Relaxed structures: AlB5N4P2

In AlB5N4P2, every P atom was replaced by As or Sb. Each began in the structure of AlB5N4P2, and the atoms and the lattice relaxed within its symmetry.

AlB5N4P2 (P3m1), unstable to distortion according to a learned potential, relaxed in r2SCAN+rVV10:
{"group": "P3m1", "cell": {"a": 2.865, "c": 20.46}, "sites": [["Al", "1a", 0, 0, 0.7499], ["B", "1a", 0, 0, 0.0829], ["B", "1a", 0, 0, 0.2342], ["B", "1a", 0, 0, 0.4154], ["B", "1a", 0, 0, 0.5964], ["B", "1a", 0, 0, 0.92], ["N", "1b", "1/3", "2/3", 0.9201], ["N", "1c", "2/3", "1/3", 0.0826], ["N", "1c", "2/3", "1/3", 0.4155], ["N", "1c", "2/3", "1/3", 0.7526], ["P", "1b", "1/3", "2/3", 0.2554], ["P", "1b", "1/3", "2/3", 0.5752]]}

AlB5N4P2 (P3m1), unstable to distortion according to a learned potential, relaxed in rVV10:
{"group": "P3m1", "cell": {"a": 2.886, "c": 20.776}, "sites": [["Al", "1a", 0, 0, 0.7514], ["B", "1a", 0, 0, 0.0821], ["B", "1a", 0, 0, 0.2342], ["B", "1a", 0, 0, 0.4152], ["B", "1a", 0, 0, 0.5958], ["B", "1a", 0, 0, 0.9204], ["N", "1b", "1/3", "2/3", 0.9205], ["N", "1c", "2/3", "1/3", 0.0819], ["N", "1c", "2/3", "1/3", 0.4152], ["N", "1c", "2/3", "1/3", 0.7532], ["P", "1b", "1/3", "2/3", 0.2547], ["P", "1b", "1/3", "2/3", 0.5753]]}

AlB5N4As2 (P3m1), unstable to distortion according to a learned potential, relaxed in rVV10:
{"group": "P3m1", "cell": {"a": 2.726, "c": 21.071}, "sites": [["Al", "1a", 0, 0, 0.7516], ["As", "1b", "1/3", "2/3", 0.2361], ["As", "1b", "1/3", "2/3", 0.5722], ["B", "1a", 0, 0, 0.0871], ["B", "1a", 0, 0, 0.1716], ["B", "1a", 0, 0, 0.402], ["B", "1a", 0, 0, 0.6463], ["B", "1a", 0, 0, 0.9312], ["N", "1b", "1/3", "2/3", 0.9324], ["N", "1c", "2/3", "1/3", 0.0767], ["N", "1c", "2/3", "1/3", 0.402], ["N", "1c", "2/3", "1/3", 0.7908]]}

AlB5N4Sb2 (P3m1), unstable to distortion according to a learned potential, relaxed in rVV10:
{"group": "P3m1", "cell": {"a": 2.83, "c": 22.118}, "sites": [["Al", "1a", 0, 0, 0.7667], ["B", "1a", 0, 0, 0.0797], ["B", "1a", 0, 0, 0.1587], ["B", "1a", 0, 0, 0.4031], ["B", "1a", 0, 0, 0.6596], ["B", "1a", 0, 0, 0.9291], ["N", "1b", "1/3", "2/3", 0.9298], ["N", "1c", "2/3", "1/3", 0.0688], ["N", "1c", "2/3", "1/3", 0.4029], ["N", "1c", "2/3", "1/3", 0.7898], ["Sb", "1b", "1/3", "2/3", 0.2412], ["Sb", "1b", "1/3", "2/3", 0.5705]]}

AlB5N4As2 (P3m1), held on the lattice of AlB5N4P2, relaxed in r2SCAN+rVV10:
{"group": "P3m1", "cell": {"a": 2.865, "c": 20.467}, "sites": [["Al", "1a", 0, 0, 0.7495], ["As", "1b", "1/3", "2/3", 0.2387], ["As", "1b", "1/3", "2/3", 0.5834], ["B", "1a", 0, 0, 0.0899], ["B", "1a", 0, 0, 0.1779], ["B", "1a", 0, 0, 0.4148], ["B", "1a", 0, 0, 0.6348], ["B", "1a", 0, 0, 0.9244], ["N", "1b", "1/3", "2/3", 0.9246], ["N", "1c", "2/3", "1/3", 0.0791], ["N", "1c", "2/3", "1/3", 0.4149], ["N", "1c", "2/3", "1/3", 0.7679]]}

AlB5N4As2 (P3m1), held on the lattice of AlB5N4P2, relaxed in rVV10:
{"group": "P3m1", "cell": {"a": 2.886, "c": 20.778}, "sites": [["Al", "1a", 0, 0, 0.7499], ["As", "1b", "1/3", "2/3", 0.2382], ["As", "1b", "1/3", "2/3", 0.5833], ["B", "1a", 0, 0, 0.0902], ["B", "1a", 0, 0, 0.1764], ["B", "1a", 0, 0, 0.4132], ["B", "1a", 0, 0, 0.6369], ["B", "1a", 0, 0, 0.9253], ["N", "1b", "1/3", "2/3", 0.9255], ["N", "1c", "2/3", "1/3", 0.0789], ["N", "1c", "2/3", "1/3", 0.4133], ["N", "1c", "2/3", "1/3", 0.7689]]}
